Relaxed structures: LaTaN2O

The crystal structure of LaTaN2O was changed from Fmmm to P3221 or C2/m. The composition was held, and the atoms and the lattice relaxed within each structure's symmetry.

LaTaN2O (Fmmm), started as Fmmm, unstable to distortion according to a learned potential, relaxed in AM05 (SIESTA):
{"group": "Fmmm", "cell": {"a": 7.869, "b": 7.998, "c": 8.254}, "sites": [["La", "8i", 0, 0, 0.2467], ["N", "8f", 0.25, 0.25, 0.25], ["N", "8g", 0.1886, 0, 0], ["O", "8h", 0, 0.1879, 0.5], ["Ta", "8e", 0.25, 0.25, 0]]}

LaTaN2O (P3221), unstable to distortion according to a learned potential, relaxed in PBEsol (VASP):
{"group": "P3_221", "cell": {"a": 5.712, "c": 6.951}, "sites": [["La", "3a", 0, 0.3202, "1/3"], ["N", "6c", 0.1256, 0.6251, 0.0334], ["O", "3a", 0, 0.887, "1/3"], ["Ta", "3b", 0, 0.3451, "5/6"]]}

LaTaN2O (P3221), unstable to distortion according to a learned potential, relaxed in r2SCAN (VASP):
{"group": "P3_221", "cell": {"a": 5.747, "c": 6.983}, "sites": [["La", "3a", 0, 0.3195, "1/3"], ["N", "6c", 0.1275, 0.6274, 0.0308], ["O", "3a", 0, 0.8839, "1/3"], ["Ta", "3b", 0, 0.3465, "5/6"]]}

LaTaN2O (P3221), unstable to distortion according to a learned potential, relaxed in LDA (GPAW):
{"group": "P3_221", "cell": {"a": 5.666, "c": 6.896}, "sites": [["La", "3a", 0, 0.3203, "1/3"], ["N", "6c", 0.1262, 0.6258, 0.0325], ["O", "3a", 0, 0.8855, "1/3"], ["Ta", "3b", 0, 0.3453, "5/6"]]}

LaTaN2O (P3221), unstable to distortion according to a learned potential, relaxed in AM05 (SIESTA):
{"group": "P3_221", "cell": {"a": 5.721, "c": 6.961}, "sites": [["La", "3a", 0, 0.3213, "1/3"], ["N", "6c", 0.1284, 0.6277, 0.031], ["O", "3a", 0, 0.8834, "1/3"], ["Ta", "3b", 0, 0.3455, "5/6"]]}

LaTaN2O (Fmmm), started as C2/m, unstable to distortion according to a learned potential, relaxed in LDA (GPAW):
{"group": "Fmmm", "cell": {"a": 7.786, "b": 7.914, "c": 8.193}, "sites": [["La", "8i", 0, 0, 0.247], ["N", "8f", 0.25, 0.25, 0.25], ["N", "8g", 0.1865, 0, 0], ["O", "8h", 0, 0.1857, 0.5], ["Ta", "8e", 0.25, 0.25, 0]]}
